Relaxed structures: WVSe2Te2

In WVSe2Te2, the spins of the V atoms were started parallel, alternating in sign from one plane of V to the next, or absent. Indices refer to the conventional cell of the ordered crystal (P-6m2). The atoms, the lattice and the sizes of the moments relaxed in each state.

WVSe2Te2 (P-6m2), spins ferromagnetic, relaxed in rev-vdW-DF2 (VASP):
{"group": "P-6m2", "cell": {"a": 3.439, "c": 13.187}, "sites": [["Se", "2i", "2/3", "1/3", 0.382], ["Te", "2g", 0, 0, 0.1414], ["V", "1b", 0, 0, 0.5], ["W", "1e", "2/3", "1/3", 0]]}

WVSe2Te2 (P-6m2), spins alternating (0001) planes, relaxed in rev-vdW-DF2 (VASP):
{"group": "P-6m2", "cell": {"a": 3.438, "c": 13.188}, "sites": [["Se", "2g", 0, 0, 0.382], ["Te", "2i", "2/3", "1/3", 0.1414], ["V", "1f", "2/3", "1/3", 0.5], ["W", "1a", 0, 0, 0]]}

WVSe2Te2 (started in P-6m2), spins alternating (10-10) planes, relaxed in rev-vdW-DF2 (VASP):
{"group": "Amm2", "cell": {"a": 13.055, "b": 3.439, "c": 5.964}, "sites": [["Se", "4c", 0.3818, 0, 0.9996], ["Te", "4c", 0.1427, 0, 0.3334], ["V", "2b", 0.5, 0, 0.3338], ["W", "2a", 0, 0, 0.0002]]}

WVSe2Te2 (P-6m2), no spin, relaxed in rev-vdW-DF2 (VASP):
{"group": "P-6m2", "cell": {"a": 3.439, "c": 13.047}, "sites": [["Se", "2i", "2/3", "1/3", 0.3819], ["Te", "2g", 0, 0, 0.1428], ["V", "1b", 0, 0, 0.5], ["W", "1e", "2/3", "1/3", 0]]}
